Relaxed structures: ZnO

In ZnO, every Zn atom was replaced by Mg or Cd. Each began in the structure of ZnO, and the atoms and the lattice relaxed within its symmetry.

ZnO (P3m1), relaxed in r2SCAN (our DFT code):
{"group": "P3m1", "cell": {"a": 3.229, "c": 15.687}, "sites": [["O", "1a", 0, 0, 0.1261], ["O", "1a", 0, 0, 0.4592], ["O", "1a", 0, 0, 0.7926], ["O", "1b", "1/3", "2/3", 0.2927], ["O", "1b", "1/3", "2/3", 0.6257], ["O", "1c", "2/3", "1/3", 0.9592], ["Zn", "1a", 0, 0, 0.3333], ["Zn", "1a", 0, 0, 0.6665], ["Zn", "1a", 0, 0, 0], ["Zn", "1b", "1/3", "2/3", 0.1668], ["Zn", "1b", "1/3", "2/3", 0.4999], ["Zn", "1c", "2/3", "1/3", 0.8333]]}

ZnO (P3m1), relaxed in PBEsol (our DFT code):
{"group": "P3m1", "cell": {"a": 3.225, "c": 15.686}, "sites": [["O", "1a", 0, 0, 0.126], ["O", "1a", 0, 0, 0.4591], ["O", "1a", 0, 0, 0.7926], ["O", "1b", "1/3", "2/3", 0.2926], ["O", "1b", "1/3", "2/3", 0.6257], ["O", "1c", "2/3", "1/3", 0.9591], ["Zn", "1a", 0, 0, 0], ["Zn", "1a", 0, 0, 0.3334], ["Zn", "1a", 0, 0, 0.6666], ["Zn", "1b", "1/3", "2/3", 0.1668], ["Zn", "1b", "1/3", "2/3", 0.5], ["Zn", "1c", "2/3", "1/3", 0.8334]]}

ZnO (P3m1), relaxed in r2SCAN+D3(BJ)-ATM (our DFT code):
{"group": "P3m1", "cell": {"a": 3.222, "c": 15.651}, "sites": [["O", "1a", 0, 0, 0.1261], ["O", "1a", 0, 0, 0.4592], ["O", "1a", 0, 0, 0.7926], ["O", "1b", "1/3", "2/3", 0.2927], ["O", "1b", "1/3", "2/3", 0.6257], ["O", "1c", "2/3", "1/3", 0.9592], ["Zn", "1a", 0, 0, 0.3333], ["Zn", "1a", 0, 0, 0.6665], ["Zn", "1a", 0, 0, 0], ["Zn", "1b", "1/3", "2/3", 0.1668], ["Zn", "1b", "1/3", "2/3", 0.4999], ["Zn", "1c", "2/3", "1/3", 0.8333]]}

ZnO (P3m1), relaxed in PBEsol+D3 (SIESTA):
{"group": "P3m1", "cell": {"a": 3.211, "c": 15.563}, "sites": [["O", "1a", 0, 0, 0.126], ["O", "1a", 0, 0, 0.4593], ["O", "1a", 0, 0, 0.7925], ["O", "1b", "1/3", "2/3", 0.2927], ["O", "1b", "1/3", "2/3", 0.6259], ["O", "1c", "2/3", "1/3", 0.9594], ["Zn", "1a", 0, 0, 0.3334], ["Zn", "1a", 0, 0, 0.6662], ["Zn", "1a", 0, 0, 0.9997], ["Zn", "1b", "1/3", "2/3", 0.1669], ["Zn", "1b", "1/3", "2/3", 0.5], ["Zn", "1c", "2/3", "1/3", 0.8334]]}

MgO (P3m1), relaxed in r2SCAN+D3(BJ)-ATM (our DFT code):
{"group": "P3m1", "cell": {"a": 3.248, "c": 15.43}, "sites": [["Mg", "1a", 0, 0, 0.3326], ["Mg", "1a", 0, 0, 0.6644], ["Mg", "1a", 0, 0, 0.9988], ["Mg", "1b", "1/3", "2/3", 0.167], ["Mg", "1b", "1/3", "2/3", 0.4982], ["Mg", "1c", "2/3", "1/3", 0.8326], ["O", "1a", 0, 0, 0.1277], ["O", "1a", 0, 0, 0.4602], ["O", "1a", 0, 0, 0.7933], ["O", "1b", "1/3", "2/3", 0.2946], ["O", "1b", "1/3", "2/3", 0.6258], ["O", "1c", "2/3", "1/3", 0.9602]]}

CdO (P3m1), relaxed in r2SCAN (our DFT code):
{"group": "P3m1", "cell": {"a": 3.618, "c": 17.252}, "sites": [["Cd", "1a", 0, 0, 0.3324], ["Cd", "1a", 0, 0, 0.6653], ["Cd", "1a", 0, 0, 0.9991], ["Cd", "1b", "1/3", "2/3", 0.1661], ["Cd", "1b", "1/3", "2/3", 0.4986], ["Cd", "1c", "2/3", "1/3", 0.8324], ["O", "1a", 0, 0, 0.1274], ["O", "1a", 0, 0, 0.4601], ["O", "1a", 0, 0, 0.7936], ["O", "1b", "1/3", "2/3", 0.2939], ["O", "1b", "1/3", "2/3", 0.6263], ["O", "1c", "2/3", "1/3", 0.9601]]}

CdO (P3m1), relaxed in PBEsol (our DFT code):
{"group": "P3m1", "cell": {"a": 3.599, "c": 17.233}, "sites": [["Cd", "1a", 0, 0, 0.3326], ["Cd", "1a", 0, 0, 0.6656], ["Cd", "1a", 0, 0, 0.9993], ["Cd", "1b", "1/3", "2/3", 0.1663], ["Cd", "1b", "1/3", "2/3", 0.4989], ["Cd", "1c", "2/3", "1/3", 0.8326], ["O", "1a", 0, 0, 0.1271], ["O", "1a", 0, 0, 0.4599], ["O", "1a", 0, 0, 0.7934], ["O", "1b", "1/3", "2/3", 0.2937], ["O", "1b", "1/3", "2/3", 0.6262], ["O", "1c", "2/3", "1/3", 0.9599]]}

CdO (P3m1), relaxed in r2SCAN+D3(BJ)-ATM (our DFT code):
{"group": "P3m1", "cell": {"a": 3.612, "c": 17.177}, "sites": [["Cd", "1a", 0, 0, 0.3322], ["Cd", "1a", 0, 0, 0.6651], ["Cd", "1a", 0, 0, 0.9989], ["Cd", "1b", "1/3", "2/3", 0.166], ["Cd", "1b", "1/3", "2/3", 0.4984], ["Cd", "1c", "2/3", "1/3", 0.8322], ["O", "1a", 0, 0, 0.1275], ["O", "1a", 0, 0, 0.4603], ["O", "1a", 0, 0, 0.7938], ["O", "1b", "1/3", "2/3", 0.2941], ["O", "1b", "1/3", "2/3", 0.6265], ["O", "1c", "2/3", "1/3", 0.9603]]}

MgO (P3m1), held on the lattice of ZnO, relaxed in PBEsol (our DFT code):
{"group": "P3m1", "cell": {"a": 3.225, "c": 15.686}, "sites": [["Mg", "1a", 0, 0, 0.3334], ["Mg", "1a", 0, 0, 0.6655], ["Mg", "1a", 0, 0, 0.9997], ["Mg", "1b", "1/3", "2/3", 0.1676], ["Mg", "1b", "1/3", "2/3", 0.4992], ["Mg", "1c", "2/3", "1/3", 0.8334], ["O", "1a", 0, 0, 0.1267], ["O", "1a", 0, 0, 0.4593], ["O", "1a", 0, 0, 0.7925], ["O", "1b", "1/3", "2/3", 0.2935], ["O", "1b", "1/3", "2/3", 0.6252], ["O", "1c", "2/3", "1/3", 0.9594]]}

MgO (P3m1), held on the lattice of ZnO, relaxed in r2SCAN+D3(BJ)-ATM (our DFT code):
{"group": "P3m1", "cell": {"a": 3.222, "c": 15.651}, "sites": [["Mg", "1a", 0, 0, 0.3334], ["Mg", "1a", 0, 0, 0.6654], ["Mg", "1a", 0, 0, 0.9996], ["Mg", "1b", "1/3", "2/3", 0.1675], ["Mg", "1b", "1/3", "2/3", 0.4992], ["Mg", "1c", "2/3", "1/3", 0.8334], ["O", "1a", 0, 0, 0.1267], ["O", "1a", 0, 0, 0.4594], ["O", "1a", 0, 0, 0.7925], ["O", "1b", "1/3", "2/3", 0.2936], ["O", "1b", "1/3", "2/3", 0.6252], ["O", "1c", "2/3", "1/3", 0.9594]]}
